Crystal record: BaYAs (I4/mmm)

This crystal was modelled from BaCaAs (I4/mmm; itself made from Ca2As by substitution) by replacing Ca by Y.

Method
Structure relaxed by PBE in the program VASP. Also run on that structure: SCAN (VASP). Relaxed separately: the machine-learned potential SevenNet-l3i5.

Computing times, on virtual CPUs of a shared server
Method | k-points | One run
PBE (VASP) | 7×7×7 | 2.5 min on 1 CPU
SCAN (VASP) | 7×7×7 | 6.5 min on 2 CPUs
HSE06 (VASP) | 4×4×4 | 14 min on 8 CPUs
SevenNet-l3i5 | n/a | under 1 s on 1 CPU
One run is the wall time to compute the 6-atom cell from scratch, at fixed geometry with those k-points, plus any analysis of its bands, orbitals and charges, which differs between methods.

The density of states is a broadened average over interpolated bands, and can be 20% or more from the value at the Fermi level itself.

Properties
Property | Method and value
Formation energy (eV/atom) | PBE gives −0.658, SevenNet-l3i5 gives −0.672
Volume per atom (Å³) | PBE gives 29.19, SevenNet-l3i5 gives 29.26
Bulk modulus (GPa) | SevenNet-l3i5 gives 50
Density of states at E_F (states/eV per atom) | PBE gives 1.06, SCAN gives 0.91
Highest phonon at Γ (cm⁻¹) | SevenNet-l3i5 gives 166

It has no band gap in PBE, and the states at the Fermi level are mainly Y d and Ba d.

Stability
At 0 K, local-orbital PBEsol in the program SIESTA finds it unstable, with imaginary vibration at the zone centre (down to 41i cm⁻¹).

Structure
The crystal is tetragonal (I4/mmm). Its primitive cell in POSCAR format:
BaYAs
1.0
0 -4.4641 0
-4.4641 0 0
2.232 -2.232 -8.7877
Y As Ba
2 2 2
Direct
0.3146 0.6854 0.3708
0.6854 0.3146 0.6292
0.1521 0.8479 0.6959
0.8479 0.1521 0.3041
0 0.5 0
0.5 0 0